Relaxed structures: NiAl

Films of NiAl were cut with (110) or (101) faces. Each has the bulk's composition, and bare surfaces. The in-plane lattice was held at the bulk's, and all atoms relaxed.

The (101) surface of NiAl (Pm-3m), 12.2 Å film, relaxed in PBEsol (Quantum ESPRESSO):
12
Lattice="4.0486 0 0 0 2.8629 0 0 0 23.1459" pbc="T T F"
Al 2.138 0 6.426
Ni 0.114 1.431 6.621
Al 0.114 0 8.53
Ni 2.138 1.431 8.549
Ni 0.114 1.431 10.548
Al 2.138 0 10.564
Al 0.114 0 12.582
Ni 2.138 1.431 12.598
Al 2.138 0 14.616
Ni 0.114 1.431 14.597
Ni 2.138 1.431 16.525
Al 0.114 0 16.72
